Relaxed structures: Ga3AlAs2Sb2

One point defect at a time was put into Ga3AlAs2Sb2: As vacancy (next to 2 Al and 2 Ga); Al-on-Sb antisite. The perfect cell has 48 atoms. Its lattice was held, and the atoms relaxed.

Ga3AlAs2Sb2 (C2), relaxed in r2SCAN (our DFT code):
{"group": "C2", "cell": {"a": 8.357, "b": 11.819, "c": 4.181, "beta": 90.0}, "sites": [["Al", "2b", 0, 0.4893, 0.5], ["As", "2a", 0, 0.3748, 0], ["As", "2a", 0, 0.8758, 0], ["Ga", "2b", 0, 0.9925, 0.5], ["Ga", "4c", 0.2496, 0.7585, 0.0001], ["Sb", "4c", 0.2492, 0.6253, 0.5001]]}

Ga3AlAs2Sb2 (C2), relaxed in PBEsol (our DFT code):
{"group": "C2", "cell": {"a": 8.33, "b": 11.792, "c": 4.176, "beta": 90.0}, "sites": [["Al", "2b", 0, 0.5108, 0.5], ["As", "2a", 0, 0.124, 0], ["As", "2a", 0, 0.6253, 0], ["Ga", "2b", 0, 0.0083, 0.5], ["Ga", "4c", 0.2495, 0.2414, 0.9997], ["Sb", "4c", 0.2496, 0.3744, 0.4998]]}

Ga3AlAs2Sb2 (C2), relaxed in SG4 (VASP):
{"group": "C2", "cell": {"a": 8.319, "b": 11.77, "c": 4.169, "beta": 90.0}, "sites": [["Al", "2b", 0, 0.4888, 0.5], ["As", "2a", 0, 0.3745, 0], ["As", "2a", 0, 0.8761, 0], ["Ga", "2b", 0, 0.9919, 0.5], ["Ga", "4c", 0.2493, 0.7588, 0.0002], ["Sb", "4c", 0.2494, 0.6256, 0.5001]]}

Ga3AlAs2Sb2 (started in C2), relaxed in HSE06 (our DFT code):
{"group": "Amm2", "cell": {"a": 4.187, "b": 8.365, "c": 11.837}, "sites": [["Al", "2b", 0.5, 0, 0.5104], ["As", "2a", 0, 0, 0.1243], ["As", "2a", 0, 0, 0.6252], ["Ga", "2b", 0.5, 0, 0.0075], ["Ga", "4d", 0, 0.2495, 0.2416], ["Sb", "4e", 0.5, 0.2491, 0.3748]]}

A neutral As vacancy (next to 2 Al and 2 Ga) in Ga3AlAs2Sb2 (C2), 48-atom cell, relaxed in r2SCAN (our DFT code):
{"group": "C2", "cell": {"a": 18.696, "b": 11.819, "c": 11.822, "beta": 108.47}, "sites": [["Al", "4c", 0.0707, 0.5386, 0.4022], ["Al", "4c", 0.0843, 0.0116, 0.9152], ["Al", "4c", 0.2441, 0.0032, 0.7438], ["As", "2a", 0, 0.1249, 0], ["As", "2a", 0, 0.6228, 0], ["As", "2b", 0, 0.1225, 0.5], ["As", "4c", 0.1656, 0.1274, 0.8284], ["As", "4c", 0.1657, 0.6204, 0.8366], ["As", "4c", 0.1672, 0.1214, 0.3371], ["As", "4c", 0.1712, 0.6292, 0.3323], ["Ga", "4c", 0.0621, 0.7042, 0.6615], ["Ga", "4c", 0.083, 0.2462, 0.6603], ["Ga", "4c", 0.0833, 0.0019, 0.4186], ["Ga", "4c", 0.084, 0.2382, 0.1718], ["Ga", "4c", 0.0852, 0.5033, 0.9225], ["Ga", "4c", 0.0858, 0.7425, 0.163], ["Ga", "4c", 0.2469, 0.5077, 0.7463], ["Ga", "4c", 0.2487, 0.2492, 0.496], ["Ga", "4c", 0.2498, 0.2402, 0.9999], ["Sb", "4c", 0.0003, 0.8709, 0.2479], ["Sb", "4c", 0.0006, 0.3769, 0.7498], ["Sb", "4c", 0.1547, 0.8565, 0.5867], ["Sb", "4c", 0.1582, 0.3898, 0.5686], ["Sb", "4c", 0.1684, 0.3705, 0.0901], ["Sb", "4c", 0.1691, 0.8774, 0.0826]]}

A neutral As vacancy (next to 2 Al and 2 Ga) in Ga3AlAs2Sb2 (C2), 48-atom cell, relaxed in PBEsol (our DFT code):
{"group": "C2", "cell": {"a": 18.667, "b": 11.792, "c": 11.796, "beta": 108.58}, "sites": [["Al", "4c", 0.069, 0.5435, 0.4051], ["Al", "4c", 0.0844, 0.0117, 0.9146], ["Al", "4c", 0.244, 0.0028, 0.7431], ["As", "2a", 0, 0.1251, 0], ["As", "2a", 0, 0.6223, 0], ["As", "2b", 0, 0.1222, 0.5], ["As", "4c", 0.1654, 0.6205, 0.8356], ["As", "4c", 0.1657, 0.1281, 0.8276], ["As", "4c", 0.1672, 0.1209, 0.3374], ["As", "4c", 0.1712, 0.6294, 0.3332], ["Ga", "4c", 0.061, 0.7006, 0.6579], ["Ga", "4c", 0.0829, 0.2471, 0.6596], ["Ga", "4c", 0.0832, 0.0014, 0.4186], ["Ga", "4c", 0.084, 0.2382, 0.1725], ["Ga", "4c", 0.0849, 0.503, 0.9216], ["Ga", "4c", 0.0856, 0.7422, 0.1633], ["Ga", "4c", 0.2466, 0.5075, 0.7458], ["Ga", "4c", 0.2486, 0.2499, 0.4957], ["Ga", "4c", 0.2499, 0.7401, 0.9998], ["Sb", "4c", 0.0004, 0.378, 0.2525], ["Sb", "4c", 0.0006, 0.8694, 0.751], ["Sb", "4c", 0.1537, 0.8548, 0.587], ["Sb", "4c", 0.1574, 0.3909, 0.5668], ["Sb", "4c", 0.1682, 0.3702, 0.09], ["Sb", "4c", 0.1689, 0.8773, 0.0828]]}

A neutral As vacancy (next to 2 Al and 2 Ga) in Ga3AlAs2Sb2 (C2), 48-atom cell, relaxed in SG4 (VASP):
{"group": "C2", "cell": {"a": 18.638, "b": 11.77, "c": 11.779, "beta": 108.56}, "sites": [["Al", "4c", 0.0679, 0.5471, 0.4069], ["Al", "4c", 0.0845, 0.0121, 0.9144], ["Al", "4c", 0.2438, 0.0026, 0.7425], ["As", "2a", 0, 0.1254, 0], ["As", "2a", 0, 0.6219, 0], ["As", "2b", 0, 0.1221, 0.5], ["As", "4c", 0.1653, 0.6204, 0.8354], ["As", "4c", 0.1657, 0.1285, 0.8272], ["As", "4c", 0.1673, 0.1205, 0.3379], ["As", "4c", 0.1713, 0.6291, 0.3338], ["Ga", "4c", 0.0608, 0.6987, 0.6567], ["Ga", "4c", 0.0828, 0.2474, 0.6593], ["Ga", "4c", 0.083, 0.001, 0.4186], ["Ga", "4c", 0.0839, 0.2379, 0.1732], ["Ga", "4c", 0.0847, 0.5027, 0.9212], ["Ga", "4c", 0.0856, 0.7414, 0.1634], ["Ga", "4c", 0.2464, 0.5076, 0.7454], ["Ga", "4c", 0.2483, 0.2503, 0.4957], ["Ga", "4c", 0.2498, 0.7398, 0.9997], ["Sb", "4c", 0.001, 0.8684, 0.7509], ["Sb", "4c", 0.0012, 0.379, 0.2541], ["Sb", "4c", 0.1532, 0.8536, 0.5869], ["Sb", "4c", 0.1567, 0.392, 0.5658], ["Sb", "4c", 0.1682, 0.37, 0.0901], ["Sb", "4c", 0.1689, 0.8775, 0.083]]}

A neutral As vacancy (next to 2 Al and 2 Ga) in Ga3AlAs2Sb2 (C2), 48-atom cell, relaxed in HSE06 (our DFT code):
{"group": "C2", "cell": {"a": 18.723, "b": 11.837, "c": 11.837, "beta": 108.5}, "sites": [["Al", "4c", 0.0713, 0.5374, 0.4024], ["Al", "4c", 0.0843, 0.0109, 0.9152], ["Al", "4c", 0.2441, 0.0026, 0.7441], ["As", "2a", 0, 0.1244, 0], ["As", "2a", 0, 0.6229, 0], ["As", "2b", 0, 0.1227, 0.5], ["As", "4c", 0.1656, 0.1269, 0.8287], ["As", "4c", 0.1657, 0.6204, 0.8362], ["As", "4c", 0.167, 0.1216, 0.3368], ["As", "4c", 0.1714, 0.629, 0.3326], ["Ga", "4c", 0.0629, 0.7061, 0.6619], ["Ga", "4c", 0.0831, 0.246, 0.6607], ["Ga", "4c", 0.0834, 0.0023, 0.4187], ["Ga", "4c", 0.084, 0.2385, 0.1714], ["Ga", "4c", 0.085, 0.5036, 0.9223], ["Ga", "4c", 0.0858, 0.7422, 0.1633], ["Ga", "4c", 0.2471, 0.5077, 0.7464], ["Ga", "4c", 0.2485, 0.2493, 0.4958], ["Ga", "4c", 0.2498, 0.2403, 0], ["Sb", "4c", 0.0007, 0.871, 0.2483], ["Sb", "4c", 0.0007, 0.3769, 0.7499], ["Sb", "4c", 0.1549, 0.8569, 0.5865], ["Sb", "4c", 0.1582, 0.3897, 0.569], ["Sb", "4c", 0.1683, 0.3708, 0.0897], ["Sb", "4c", 0.1689, 0.8772, 0.0825]]}

A neutral Al-on-Sb antisite in Ga3AlAs2Sb2 (C2), 48-atom cell, relaxed in r2SCAN (our DFT code):
48
Lattice="8.3624 -4.1783 5.9097 -8.3624 4.1783 5.9097 -8.3624 -8.3566 0" pbc="T T T"
As -0.001 -0.009 1.445
As -4.183 -4.158 1.454
Ga -8.209 -6.282 2.836
Ga -4.335 -6.25 2.835
Ga -4.189 -2.094 2.854
Ga 0.002 -2.072 2.852
Sb -2.11 -10.437 4.439
Sb -10.369 -6.273 4.41
Al -6.273 -6.272 4.401
Sb -2.176 -6.273 4.408
Sb 2.071 -6.233 4.416
Sb -6.27 -2.181 4.445
Sb -10.431 -2.085 4.44
Sb -2.092 -2.083 4.431
Sb 2.09 -1.994 4.438
Sb -6.254 2.041 4.418
Al -2.109 -8.341 6.031
Al 2.085 -8.33 6.023
Ga -6.257 -4.357 6.025
Ga -14.628 -4.207 5.989
Ga -10.429 -4.193 5.993
Ga -2.1 -4.19 5.998
Ga 6.264 -4.184 5.991
Ga 2.09 -4.131 6.004
Al -6.274 -0.051 6.039
Al -10.447 0.004 6.032
Al -2.084 0.01 6.034
Al -6.281 -8.237 6.082
As -0.004 -8.352 7.367
As -4.175 -8.347 7.414
As -12.539 -4.172 7.36
As -8.363 -4.184 7.397
As -4.178 -4.176 7.4
As 0.002 -4.178 7.375
As 4.183 -4.17 7.381
As -8.364 -0.002 7.394
As -4.184 0.006 7.386
As -0.008 0.003 7.413
Ga -4.142 -10.452 8.772
Ga -8.377 -6.262 8.787
Ga -4.164 -6.256 8.788
Ga 0.016 -6.281 8.757
Ga -12.553 -6.243 8.754
Ga -8.401 -2.088 8.768
Ga -4.188 -2.076 8.763
Ga 0.004 -2.104 8.765
Sb -6.271 -6.263 10.344
Sb -2.093 -2.097 10.334

A neutral Al-on-Sb antisite in Ga3AlAs2Sb2 (C2), 48-atom cell, relaxed in PBEsol (our DFT code):
48
Lattice="8.3525 -4.1649 5.8961 -8.3525 4.1649 5.8961 -8.3525 -8.3298 0" pbc="T T T"
As 0 -0.007 1.442
As -4.179 -4.146 1.457
Ga -8.198 -6.257 2.831
Ga -4.331 -6.236 2.831
Ga 0.005 -2.064 2.847
Ga -4.186 -2.084 2.85
Sb -2.108 -10.404 4.428
Sb -10.354 -6.254 4.394
Al -6.266 -6.254 4.386
Sb -2.175 -6.251 4.392
Sb 2.07 -6.212 4.404
Sb -6.263 -2.18 4.438
Sb -10.418 -2.079 4.429
Sb -2.089 -2.077 4.42
Sb 2.088 -1.985 4.432
Sb -6.248 2.034 4.406
Al -2.108 -8.311 6.017
Al 2.082 -8.304 6.012
Ga -6.256 -4.35 6.008
Ga -14.61 -4.195 5.977
Ga -10.417 -4.183 5.98
Ga -2.098 -4.179 5.984
Ga 6.257 -4.171 5.98
Ga 2.089 -4.117 5.99
Al -6.268 -0.054 6.024
Al -10.435 0.005 6.022
Al -2.08 0.013 6.021
Al -6.267 -8.202 6.064
As -12.523 -4.159 7.341
As -4.17 -8.321 7.401
As -0.006 -8.324 7.353
As -8.354 -4.17 7.377
As -4.175 -4.163 7.377
As 0.001 -4.165 7.355
As 4.178 -4.156 7.364
As -8.353 -0.001 7.383
As -4.179 0.006 7.37
As -0.005 0.003 7.397
Ga 0.018 -6.257 8.738
Ga -12.54 -6.223 8.735
Ga -4.184 -2.071 8.741
Ga 0.004 -2.098 8.744
Ga -4.137 -10.419 8.755
Ga -8.367 -6.242 8.766
Ga -4.159 -6.233 8.767
Ga -8.392 -2.082 8.752
Sb -6.264 -6.244 10.319
Sb -2.091 -2.089 10.308

A neutral Al-on-Sb antisite in Ga3AlAs2Sb2 (C2), 48-atom cell, relaxed in SG4 (VASP):
48
Lattice="8.3389 -4.1597 5.885 -8.3389 4.1597 5.885 -8.3389 -8.3193 0" pbc="T T T"
As 0 -0.011 1.434
As -4.171 -4.137 1.452
Ga -8.177 -6.255 2.812
Ga -4.331 -6.226 2.812
Ga -4.179 -2.079 2.844
Ga 0.005 -2.06 2.842
Sb -2.106 -10.391 4.421
Sb -10.325 -6.246 4.383
Al -6.256 -6.246 4.377
Sb -2.184 -6.244 4.381
Sb 2.063 -6.2 4.395
Sb -6.253 -2.189 4.432
Sb -10.399 -2.076 4.422
Sb -2.086 -2.074 4.413
Sb 2.085 -1.97 4.428
Sb -6.234 2.024 4.397
Al -2.108 -8.3 6.009
Al 2.079 -8.29 6.002
Ga -6.242 -4.354 6.005
Ga -14.586 -4.194 5.964
Ga -10.397 -4.179 5.968
Ga -2.095 -4.175 5.975
Ga 6.245 -4.166 5.97
Ga 2.085 -4.107 5.979
Al -6.258 -0.061 6.016
Al -10.415 0.006 6.015
Al -2.077 0.014 6.014
Al -6.26 -8.179 6.062
As -0.006 -8.315 7.338
As -12.502 -4.153 7.323
As 0.001 -4.162 7.339
As 4.17 -4.152 7.348
As -4.164 -8.31 7.391
As -8.34 -4.165 7.364
As -4.166 -4.157 7.365
As -8.339 0 7.372
As -4.173 0.009 7.357
As -0.007 0.002 7.387
Ga -4.124 -10.408 8.737
Ga -12.522 -6.212 8.717
Ga -8.355 -6.232 8.749
Ga 0.02 -6.25 8.719
Ga -8.384 -2.082 8.733
Ga -4.178 -2.067 8.722
Ga 0.006 -2.098 8.725
Ga -4.151 -6.224 8.751
Sb -6.254 -6.236 10.301
Sb -2.087 -2.087 10.287

A neutral Al-on-Sb antisite in Ga3AlAs2Sb2 (C2), 48-atom cell, relaxed in HSE06 (our DFT code):
48
Lattice="8.375 -4.1824 5.9183 -8.375 4.1824 5.9183 -8.375 -8.3649 0" pbc="T T T"
As -4.173 -4.182 1.448
As -0.018 0.005 1.448
Ga -8.28 -6.263 2.843
Ga -4.275 -6.287 2.845
Ga -4.195 -2.121 2.853
Ga 0 -2.055 2.853
Al -6.279 -6.243 4.276
Sb -10.424 -6.285 4.4
Sb -2.134 -6.278 4.4
Sb 2.098 -6.216 4.432
Sb -6.281 -2.277 4.449
Sb -2.097 -2.087 4.438
Sb 2.092 -1.902 4.443
Sb -6.282 2.023 4.431
Sb -2.137 -10.453 4.458
Sb -10.424 -2.088 4.458
Al -2.113 -8.339 6.021
Al 2.095 -8.33 6.032
Ga -14.661 -4.219 6.006
Ga -10.449 -4.213 5.99
Ga -2.1 -4.203 5.998
Ga 6.259 -4.195 6.006
Ga 2.091 -4.086 6.005
Al -6.281 -0.099 6.03
Al -10.446 0.007 6.038
Al -2.093 0.017 6.027
Al -6.27 -8.16 6.141
Ga -6.291 -4.436 6.122
As -0.017 -8.356 7.354
As -8.389 -8.338 7.422
As -4.17 -8.342 7.439
As -12.547 -4.184 7.354
As -8.396 -4.201 7.435
As -4.174 -4.203 7.425
As 0.002 -4.176 7.385
As 4.172 -4.181 7.4
As -8.358 0.004 7.408
As -4.193 -0.001 7.39
Ga -8.405 -6.271 8.833
Ga -4.157 -6.266 8.835
Ga 0.018 -6.298 8.756
Ga -12.576 -6.243 8.755
Ga -8.379 -2.081 8.789
Ga -4.189 -2.082 8.772
Ga 0.005 -2.098 8.769
Ga 4.197 -2.104 8.79
Sb -2.092 -2.099 10.345
Sb -6.282 -6.27 10.371
